Relaxed structures: PbTa2O6

A uniaxial stress strained PbTa2O6 along [001]. Positive strain is tensile. Indices refer to the conventional cell of the ordered crystal (Pnma). The atoms and the rest of the lattice relaxed, so that the only stress is the imposed one.

PbTa2O6 (Pnma), relaxed in PBEsol (VASP):
{"group": "Pnma", "cell": {"a": 11.071, "b": 7.646, "c": 5.665}, "sites": [["O", "4c", 0.1305, 0.25, 0.8628], ["O", "4c", 0.1466, 0.75, 0.0322], ["O", "8d", 0.0223, 0.0358, 0.2162], ["O", "8d", 0.2159, 0.5488, 0.6473], ["Pb", "4c", 0.0383, 0.75, 0.4618], ["Ta", "8d", 0.1425, 0.0034, 0.9628]]}

PbTa2O6 (Pnma), -0.8% uniaxial strain along [001], relaxed in PBEsol (VASP):
{"group": "Pnma", "cell": {"a": 11.115, "b": 7.657, "c": 5.62}, "sites": [["O", "4c", 0.1298, 0.25, 0.8624], ["O", "4c", 0.1458, 0.75, 0.0319], ["O", "8d", 0.0223, 0.0355, 0.2177], ["O", "8d", 0.2163, 0.5486, 0.6463], ["Pb", "4c", 0.0387, 0.75, 0.4612], ["Ta", "8d", 0.1421, 0.0035, 0.9627]]}

PbTa2O6 (Pnma), +0.8% uniaxial strain along [001], relaxed in PBEsol (VASP):
{"group": "Pnma", "cell": {"a": 11.028, "b": 7.636, "c": 5.711}, "sites": [["O", "4c", 0.1313, 0.25, 0.8631], ["O", "4c", 0.1474, 0.75, 0.0321], ["O", "8d", 0.0225, 0.036, 0.2147], ["O", "8d", 0.2156, 0.5489, 0.6481], ["Pb", "4c", 0.0379, 0.75, 0.4626], ["Ta", "8d", 0.1429, 0.0032, 0.9628]]}

PbTa2O6 (Pnma), +1.6% uniaxial strain along [001], relaxed in PBEsol (VASP):
{"group": "Pnma", "cell": {"a": 10.983, "b": 7.627, "c": 5.756}, "sites": [["O", "4c", 0.1321, 0.25, 0.8634], ["O", "4c", 0.1482, 0.75, 0.0315], ["O", "8d", 0.0227, 0.0361, 0.2132], ["O", "8d", 0.2151, 0.5489, 0.6485], ["Pb", "4c", 0.0375, 0.75, 0.4638], ["Ta", "8d", 0.1433, 0.0032, 0.9627]]}

PbTa2O6 (Pnma), +1.6% uniaxial strain along [001], other dimensions held, relaxed in PBEsol (VASP):
{"group": "Pnma", "cell": {"a": 11.071, "b": 7.646, "c": 5.756}, "sites": [["O", "4c", 0.1315, 0.25, 0.8658], ["O", "4c", 0.1468, 0.75, 0.0311], ["O", "8d", 0.0219, 0.0351, 0.2138], ["O", "8d", 0.217, 0.5477, 0.6518], ["Pb", "4c", 0.0381, 0.75, 0.4629], ["Ta", "8d", 0.1429, 0.0033, 0.9643]]}
